Relaxed structures: In6PAs5

Biaxial strain was applied to In6PAs5 in the (0001) plane. Positive strain is tensile. Indices refer to the conventional cell of the ordered crystal (P3m1). On the cubic axes of the simpler crystal in which P and As aren't told apart, (0001) is of the type {111}. The atoms and the rest of the lattice relaxed, so that the only stress is the imposed one.

In6PAs5 (P3m1), -2.4% biaxial strain in the (0001) plane, relaxed in r2SCAN (our DFT code):
{"group": "P3m1", "cell": {"a": 4.193, "c": 21.34}, "sites": [["As", "1a", 0, 0, 0.1679], ["As", "1b", "1/3", "2/3", 0.5041], ["As", "1b", "1/3", "2/3", 0.9997], ["As", "1c", "2/3", "1/3", 0.336], ["As", "1c", "2/3", "1/3", 0.8317], ["In", "1a", 0, 0, 0.2913], ["In", "1a", 0, 0, 0.7869], ["In", "1b", "1/3", "2/3", 0.1232], ["In", "1b", "1/3", "2/3", 0.6276], ["In", "1c", "2/3", "1/3", 0.4594], ["In", "1c", "2/3", "1/3", 0.955], ["P", "1a", 0, 0, 0.6672]]}

In6PAs5 (P3m1), -2.4% biaxial strain in the (0001) plane, relaxed in PBEsol (our DFT code):
{"group": "P3m1", "cell": {"a": 4.177, "c": 21.295}, "sites": [["As", "1a", 0, 0, 0.168], ["As", "1b", "1/3", "2/3", 0.5044], ["As", "1b", "1/3", "2/3", 0.9998], ["As", "1c", "2/3", "1/3", 0.3362], ["As", "1c", "2/3", "1/3", 0.8316], ["In", "1a", 0, 0, 0.2913], ["In", "1a", 0, 0, 0.7866], ["In", "1b", "1/3", "2/3", 0.123], ["In", "1b", "1/3", "2/3", 0.6278], ["In", "1c", "2/3", "1/3", 0.4595], ["In", "1c", "2/3", "1/3", 0.9547], ["P", "1a", 0, 0, 0.6671]]}

In6PAs5 (P3m1), -2.4% biaxial strain in the (0001) plane, relaxed in r2SCAN+D3(BJ)-ATM (our DFT code):
{"group": "P3m1", "cell": {"a": 4.177, "c": 21.272}, "sites": [["As", "1a", 0, 0, 0.1679], ["As", "1b", "1/3", "2/3", 0.5042], ["As", "1b", "1/3", "2/3", 0.9998], ["As", "1c", "2/3", "1/3", 0.3361], ["As", "1c", "2/3", "1/3", 0.8317], ["In", "1a", 0, 0, 0.2912], ["In", "1a", 0, 0, 0.7869], ["In", "1b", "1/3", "2/3", 0.1231], ["In", "1b", "1/3", "2/3", 0.6276], ["In", "1c", "2/3", "1/3", 0.4594], ["In", "1c", "2/3", "1/3", 0.955], ["P", "1a", 0, 0, 0.6672]]}

In6PAs5 (P3m1), -1.2% biaxial strain in the (0001) plane, relaxed in r2SCAN (our DFT code):
{"group": "P3m1", "cell": {"a": 4.244, "c": 21.185}, "sites": [["As", "1a", 0, 0, 0.1673], ["As", "1b", "1/3", "2/3", 0.5035], ["As", "1b", "1/3", "2/3", 0.9992], ["As", "1c", "2/3", "1/3", 0.3354], ["As", "1c", "2/3", "1/3", 0.8311], ["In", "1a", 0, 0, 0.2918], ["In", "1a", 0, 0, 0.7875], ["In", "1b", "1/3", "2/3", 0.1237], ["In", "1b", "1/3", "2/3", 0.6281], ["In", "1c", "2/3", "1/3", 0.4599], ["In", "1c", "2/3", "1/3", 0.9556], ["P", "1a", 0, 0, 0.6667]]}

In6PAs5 (P3m1), -1.2% biaxial strain in the (0001) plane, relaxed in PBEsol (our DFT code):
{"group": "P3m1", "cell": {"a": 4.229, "c": 21.132}, "sites": [["As", "1a", 0, 0, 0.1674], ["As", "1b", "1/3", "2/3", 0.5037], ["As", "1b", "1/3", "2/3", 0.9992], ["As", "1c", "2/3", "1/3", 0.3356], ["As", "1c", "2/3", "1/3", 0.8311], ["In", "1a", 0, 0, 0.2918], ["In", "1a", 0, 0, 0.7872], ["In", "1b", "1/3", "2/3", 0.1236], ["In", "1b", "1/3", "2/3", 0.6283], ["In", "1c", "2/3", "1/3", 0.4601], ["In", "1c", "2/3", "1/3", 0.9553], ["P", "1a", 0, 0, 0.6666]]}

In6PAs5 (P3m1), -1.2% biaxial strain in the (0001) plane, relaxed in r2SCAN+D3(BJ)-ATM (our DFT code):
{"group": "P3m1", "cell": {"a": 4.228, "c": 21.112}, "sites": [["As", "1a", 0, 0, 0.1673], ["As", "1b", "1/3", "2/3", 0.5035], ["As", "1b", "1/3", "2/3", 0.9992], ["As", "1c", "2/3", "1/3", 0.3355], ["As", "1c", "2/3", "1/3", 0.8312], ["In", "1a", 0, 0, 0.2918], ["In", "1a", 0, 0, 0.7875], ["In", "1b", "1/3", "2/3", 0.1237], ["In", "1b", "1/3", "2/3", 0.6282], ["In", "1c", "2/3", "1/3", 0.4599], ["In", "1c", "2/3", "1/3", 0.9556], ["P", "1a", 0, 0, 0.6667]]}

In6PAs5 (P3m1), +1.2% biaxial strain in the (0001) plane, relaxed in r2SCAN (our DFT code):
{"group": "P3m1", "cell": {"a": 4.347, "c": 20.886}, "sites": [["As", "1a", 0, 0, 0.1662], ["As", "1b", "1/3", "2/3", 0.5023], ["As", "1b", "1/3", "2/3", 0.9981], ["As", "1c", "2/3", "1/3", 0.3343], ["As", "1c", "2/3", "1/3", 0.8301], ["In", "1a", 0, 0, 0.2929], ["In", "1a", 0, 0, 0.7886], ["In", "1b", "1/3", "2/3", 0.1248], ["In", "1b", "1/3", "2/3", 0.6291], ["In", "1c", "2/3", "1/3", 0.461], ["In", "1c", "2/3", "1/3", 0.9567], ["P", "1a", 0, 0, 0.6658]]}

In6PAs5 (P3m1), +1.2% biaxial strain in the (0001) plane, relaxed in PBEsol (our DFT code):
{"group": "P3m1", "cell": {"a": 4.331, "c": 20.796}, "sites": [["As", "1a", 0, 0, 0.1662], ["As", "1b", "1/3", "2/3", 0.5024], ["As", "1b", "1/3", "2/3", 0.998], ["As", "1c", "2/3", "1/3", 0.3343], ["As", "1c", "2/3", "1/3", 0.8299], ["In", "1a", 0, 0, 0.293], ["In", "1a", 0, 0, 0.7885], ["In", "1b", "1/3", "2/3", 0.1248], ["In", "1b", "1/3", "2/3", 0.6293], ["In", "1c", "2/3", "1/3", 0.4611], ["In", "1c", "2/3", "1/3", 0.9567], ["P", "1a", 0, 0, 0.6657]]}

In6PAs5 (P3m1), +1.2% biaxial strain in the (0001) plane, relaxed in r2SCAN+D3(BJ)-ATM (our DFT code):
{"group": "P3m1", "cell": {"a": 4.331, "c": 20.807}, "sites": [["As", "1a", 0, 0, 0.1662], ["As", "1b", "1/3", "2/3", 0.5024], ["As", "1b", "1/3", "2/3", 0.9981], ["As", "1c", "2/3", "1/3", 0.3343], ["As", "1c", "2/3", "1/3", 0.8301], ["In", "1a", 0, 0, 0.2929], ["In", "1a", 0, 0, 0.7886], ["In", "1b", "1/3", "2/3", 0.1248], ["In", "1b", "1/3", "2/3", 0.6291], ["In", "1c", "2/3", "1/3", 0.461], ["In", "1c", "2/3", "1/3", 0.9567], ["P", "1a", 0, 0, 0.6657]]}

In6PAs5 (P3m1), +2.4% biaxial strain in the (0001) plane, relaxed in r2SCAN (our DFT code):
{"group": "P3m1", "cell": {"a": 4.399, "c": 20.749}, "sites": [["As", "1a", 0, 0, 0.1657], ["As", "1b", "1/3", "2/3", 0.5018], ["As", "1b", "1/3", "2/3", 0.9976], ["As", "1c", "2/3", "1/3", 0.3338], ["As", "1c", "2/3", "1/3", 0.8297], ["In", "1a", 0, 0, 0.2934], ["In", "1a", 0, 0, 0.7891], ["In", "1b", "1/3", "2/3", 0.1253], ["In", "1b", "1/3", "2/3", 0.6295], ["In", "1c", "2/3", "1/3", 0.4614], ["In", "1c", "2/3", "1/3", 0.9572], ["P", "1a", 0, 0, 0.6654]]}

In6PAs5 (P3m1), +2.4% biaxial strain in the (0001) plane, relaxed in PBEsol (our DFT code):
{"group": "P3m1", "cell": {"a": 4.383, "c": 20.651}, "sites": [["As", "1a", 0, 0, 0.1657], ["As", "1b", "1/3", "2/3", 0.5018], ["As", "1b", "1/3", "2/3", 0.9975], ["As", "1c", "2/3", "1/3", 0.3338], ["As", "1c", "2/3", "1/3", 0.8295], ["In", "1a", 0, 0, 0.2935], ["In", "1a", 0, 0, 0.789], ["In", "1b", "1/3", "2/3", 0.1253], ["In", "1b", "1/3", "2/3", 0.6297], ["In", "1c", "2/3", "1/3", 0.4616], ["In", "1c", "2/3", "1/3", 0.9572], ["P", "1a", 0, 0, 0.6653]]}

In6PAs5 (P3m1), +2.4% biaxial strain in the (0001) plane, relaxed in r2SCAN+D3(BJ)-ATM (our DFT code):
{"group": "P3m1", "cell": {"a": 4.382, "c": 20.663}, "sites": [["As", "1a", 0, 0, 0.1657], ["As", "1b", "1/3", "2/3", 0.5018], ["As", "1b", "1/3", "2/3", 0.9976], ["As", "1c", "2/3", "1/3", 0.3338], ["As", "1c", "2/3", "1/3", 0.8296], ["In", "1a", 0, 0, 0.2934], ["In", "1a", 0, 0, 0.7891], ["In", "1b", "1/3", "2/3", 0.1253], ["In", "1b", "1/3", "2/3", 0.6296], ["In", "1c", "2/3", "1/3", 0.4615], ["In", "1c", "2/3", "1/3", 0.9573], ["P", "1a", 0, 0, 0.6653]]}

In6PAs5 (P3m1), +2.4% biaxial strain in the (0001) plane, relaxed in LDA (CP2K):
{"group": "P3m1", "cell": {"a": 4.353, "c": 20.515}, "sites": [["As", "1a", 0, 0, 0.1657], ["As", "1b", "1/3", "2/3", 0.5018], ["As", "1b", "1/3", "2/3", 0.9975], ["As", "1c", "2/3", "1/3", 0.3338], ["As", "1c", "2/3", "1/3", 0.8295], ["In", "1a", 0, 0, 0.2935], ["In", "1a", 0, 0, 0.7891], ["In", "1b", "1/3", "2/3", 0.1253], ["In", "1b", "1/3", "2/3", 0.6297], ["In", "1c", "2/3", "1/3", 0.4616], ["In", "1c", "2/3", "1/3", 0.9572], ["P", "1a", 0, 0, 0.6653]]}

In6PAs5 (P3m1), +2.4% biaxial strain in the (0001) plane, other dimensions held, relaxed in r2SCAN (our DFT code):
{"group": "P3m1", "cell": {"a": 4.399, "c": 21.034}, "sites": [["As", "1a", 0, 0, 0.1661], ["As", "1b", "1/3", "2/3", 0.5022], ["As", "1b", "1/3", "2/3", 0.998], ["As", "1c", "2/3", "1/3", 0.3342], ["As", "1c", "2/3", "1/3", 0.83], ["In", "1a", 0, 0, 0.293], ["In", "1a", 0, 0, 0.7888], ["In", "1b", "1/3", "2/3", 0.1249], ["In", "1b", "1/3", "2/3", 0.6291], ["In", "1c", "2/3", "1/3", 0.461], ["In", "1c", "2/3", "1/3", 0.9568], ["P", "1a", 0, 0, 0.6659]]}

In6PAs5 (P3m1), +2.4% biaxial strain in the (0001) plane, other dimensions held, relaxed in PBEsol (our DFT code):
{"group": "P3m1", "cell": {"a": 4.383, "c": 20.972}, "sites": [["As", "1a", 0, 0, 0.1661], ["As", "1b", "1/3", "2/3", 0.5023], ["As", "1b", "1/3", "2/3", 0.998], ["As", "1c", "2/3", "1/3", 0.3342], ["As", "1c", "2/3", "1/3", 0.8299], ["In", "1a", 0, 0, 0.293], ["In", "1a", 0, 0, 0.7886], ["In", "1b", "1/3", "2/3", 0.1249], ["In", "1b", "1/3", "2/3", 0.6293], ["In", "1c", "2/3", "1/3", 0.4612], ["In", "1c", "2/3", "1/3", 0.9568], ["P", "1a", 0, 0, 0.6658]]}

In6PAs5 (P3m1), +2.4% biaxial strain in the (0001) plane, other dimensions held, relaxed in r2SCAN+D3(BJ)-ATM (our DFT code):
{"group": "P3m1", "cell": {"a": 4.382, "c": 20.961}, "sites": [["As", "1a", 0, 0, 0.1661], ["As", "1b", "1/3", "2/3", 0.5022], ["As", "1b", "1/3", "2/3", 0.998], ["As", "1c", "2/3", "1/3", 0.3342], ["As", "1c", "2/3", "1/3", 0.83], ["In", "1a", 0, 0, 0.293], ["In", "1a", 0, 0, 0.7887], ["In", "1b", "1/3", "2/3", 0.1249], ["In", "1b", "1/3", "2/3", 0.6291], ["In", "1c", "2/3", "1/3", 0.4611], ["In", "1c", "2/3", "1/3", 0.9568], ["P", "1a", 0, 0, 0.6658]]}
